Relaxed structures: HfS3

In HfS3, one S atom in 24 (site 1 of 3) was replaced by Co, Cu or Au. All runs used one cell of 32 atoms, in which the atoms and the lattice relaxed.

Co substituting for S (site 1 of 3) in HfS3 (P21/m), 1 in 24, spin-polarized, relaxed in r2SCAN+D3(BJ):
32
Lattice="-5.083 7.2051 -0.0064 -5.083 -7.2051 -0.0064 3.9004 0 8.8938" pbc="T T T"
S -3.446 -2.702 1.527
S -8.529 0.901 1.521
S -3.435 0.911 1.534
S -3.435 4.493 1.534
S -5.519 -2.709 1.559
S -5.511 0.908 1.572
S -0.436 0.908 1.565
S -5.511 4.496 1.572
Hf -4.461 -4.503 3.088
Hf -4.47 -0.891 3.076
Hf 0.613 -0.91 3.082
Hf -4.461 2.702 3.11
S -1.938 -4.503 4.039
S -1.932 -0.997 3.99
S -7.015 -0.804 3.984
S -1.899 2.702 3.994
S -4.464 -2.633 4.974
S 0.619 0.832 4.981
S -4.456 0.911 4.968
S -4.456 4.493 4.968
Hf -1.962 0.79 5.794
Hf -1.962 4.614 5.794
Hf -1.908 -6.23 5.971
Hf -1.908 -2.777 5.971
Co 0.08 2.702 6.067
S -0.675 -4.503 7.346
S -3.211 -4.503 7.371
S -5.974 -0.923 7.415
S -0.891 -0.878 7.422
S -1.773 2.702 7.388
S -2.961 -0.893 7.459
S 2.122 -0.908 7.466

Co substituting for S (site 1 of 3) in HfS3 (P21/m), 1 in 24, spin-polarized, relaxed in rVV10:
32
Lattice="-5.1254 7.293 -0.0266 -5.1254 -7.293 -0.0266 3.9682 0 8.9673" pbc="T T T"
S -5.56 -2.746 1.537
S -3.453 -2.746 1.495
S -8.578 0.923 1.468
S -5.556 0.915 1.541
S -3.444 0.917 1.494
S -5.556 4.555 1.541
S -3.444 4.553 1.494
S -0.434 0.923 1.564
Hf -4.493 -4.558 3.104
Hf -4.49 -0.907 3.061
Hf 0.635 -0.916 3.088
Hf -4.486 2.735 3.09
S -1.933 -0.999 3.999
S -7.058 -0.824 3.972
S -1.93 2.735 3.999
S -1.945 -4.558 4.058
S -4.495 -2.679 4.996
S -4.478 0.925 4.983
S 0.63 0.855 5.022
S -4.478 4.545 4.983
Hf -1.934 0.816 5.831
Hf -1.934 4.653 5.831
Hf -1.922 -6.332 5.985
Hf -1.922 -2.784 5.985
Co 0.179 2.735 6.202
S -0.738 -4.558 7.413
S -5.999 -0.922 7.449
S -3.158 -4.558 7.497
S -2.98 -0.889 7.505
S -0.873 -0.901 7.476
S 2.145 -0.935 7.532
S -1.716 2.735 7.457

Cu substituting for S (site 1 of 3) in HfS3 (P21/m), 1 in 24, relaxed in r2SCAN+D3(BJ):
32
Lattice="-4.9878 7.1882 0.083 -4.9878 -7.1882 0.083 3.6744 0 8.8149" pbc="T T T"
S -3.403 -2.688 1.526
S -3.394 0.932 1.466
S -0.63 0.893 1.495
S -3.394 4.459 1.466
S -5.618 -2.691 1.578
S -8.391 0.89 1.609
S -5.65 0.885 1.623
S -5.65 4.506 1.623
Hf -4.487 -4.493 3.027
Hf -4.482 -0.905 3.037
Hf 0.505 -0.892 2.954
Hf -4.496 2.696 3.045
S -1.975 -0.938 3.945
S -1.986 -4.493 3.997
S -6.963 -0.859 4.028
S -1.986 2.696 3.952
S 0.516 0.898 4.845
S -4.472 -2.695 4.928
S -4.445 0.925 4.96
S -4.445 4.466 4.96
Hf -1.968 -2.687 5.83
Hf -1.946 0.858 5.765
Hf -1.946 4.533 5.765
Hf -6.956 0.89 5.913
S -3.062 -4.493 7.337
S -0.892 -0.88 7.338
S 2.027 -0.944 7.314
S -0.961 -4.493 7.411
S -5.88 -0.917 7.421
S -2.961 -0.853 7.397
S -1.656 2.696 7.423
Cu 0.23 2.696 8.719

Cu substituting for S (site 1 of 3) in HfS3 (P21/m), 1 in 24, relaxed in rVV10:
32
Lattice="-5.0577 7.2781 0.0984 -5.0577 -7.2781 0.0984 3.7002 0 8.9096" pbc="T T T"
S -3.465 -2.722 1.549
S -3.453 0.945 1.492
S -0.661 0.904 1.513
S -3.453 4.514 1.492
S -5.719 -2.723 1.611
S -8.523 0.902 1.647
S -5.75 0.895 1.658
S -5.75 4.564 1.658
Hf 0.498 -0.902 2.986
Hf -4.565 -4.549 3.073
Hf -4.56 -0.918 3.084
Hf -4.574 2.729 3.094
S -2.016 -0.95 4
S -2.026 2.729 4.009
S -2.025 -4.549 4.053
S -7.074 -0.869 4.099
S 0.511 0.911 4.904
S -4.546 -2.73 5.002
S -4.515 0.937 5.034
S -4.515 4.522 5.034
Hf -1.983 0.868 5.845
Hf -1.983 4.591 5.845
Hf -2 -2.72 5.909
Hf -7.058 0.9 6.007
S -3.113 -4.549 7.422
S 2.052 -0.952 7.405
S -0.9 -0.89 7.432
S -0.974 -4.549 7.512
S -5.958 -0.929 7.53
S -3.005 -0.868 7.503
S -1.74 2.729 7.525
Cu 0.201 2.729 8.78

Au substituting for S (site 1 of 3) in HfS3 (P21/m), 1 in 24, spin-polarized, relaxed in r2SCAN+D3(BJ):
32
Lattice="-5.0622 7.1764 0.0235 -5.0622 -7.1764 0.0235 3.8333 0 8.8942" pbc="T T T"
S -3.426 -2.691 1.501
S -8.489 0.897 1.524
S -3.427 0.91 1.501
S -0.439 0.895 1.532
S -3.427 4.473 1.501
S -5.502 -2.689 1.556
S -5.505 0.896 1.579
S -5.505 4.486 1.579
Hf -4.436 -4.485 3.075
Hf -4.437 -0.905 3.084
Hf 0.625 -0.889 3.061
Hf -4.435 2.691 3.103
S -1.904 -4.485 4.006
S -1.91 -0.946 3.992
S -6.972 -0.848 4.016
S -1.888 2.691 3.973
S -4.434 -2.695 4.943
S -4.418 0.888 4.942
S 0.628 0.901 4.919
S -4.418 4.495 4.942
Hf -1.903 0.856 5.797
Hf -1.903 4.526 5.797
Hf -1.878 -6.225 5.918
Hf -1.878 -2.745 5.918
S -0.614 -4.485 7.325
S -3.074 -4.485 7.378
S -5.917 -0.949 7.431
S -2.925 -0.895 7.404
S 2.137 -0.899 7.381
S -0.855 -0.845 7.408
S -2.714 2.691 7.376
Au -0.356 2.691 7.571

Au substituting for S (site 1 of 3) in HfS3 (P21/m), 1 in 24, spin-polarized, relaxed in rVV10:
32
Lattice="-5.122 7.2676 0.0557 -5.122 -7.2676 0.0557 3.8222 0 8.9595" pbc="T T T"
S -3.51 -2.727 1.522
S -3.513 0.924 1.522
S -0.499 0.908 1.544
S -3.513 4.526 1.522
S -5.621 -2.725 1.6
S -8.632 0.91 1.578
S -5.625 0.905 1.626
S -5.625 4.545 1.626
Hf -4.524 -4.542 3.128
Hf -4.525 -0.919 3.135
Hf 0.597 -0.898 3.079
Hf -4.524 2.725 3.155
S -1.964 -0.956 4.046
S -1.941 2.725 4.028
S -1.956 -4.542 4.059
S -7.086 -0.861 4.102
S -4.51 -2.729 5.019
S -4.494 0.896 5.016
S 0.612 0.912 4.964
S -4.494 4.555 5.016
Hf -1.945 0.867 5.877
Hf -1.945 4.584 5.877
Hf -1.915 -6.303 5.997
Hf -1.915 -2.782 5.997
S -0.608 -4.542 7.404
S -3.112 -4.542 7.489
S -2.973 -0.909 7.508
S -0.868 -0.858 7.497
S 2.149 -0.908 7.452
S -2.784 2.725 7.472
S -5.99 -0.958 7.553
Au -0.375 2.725 7.671
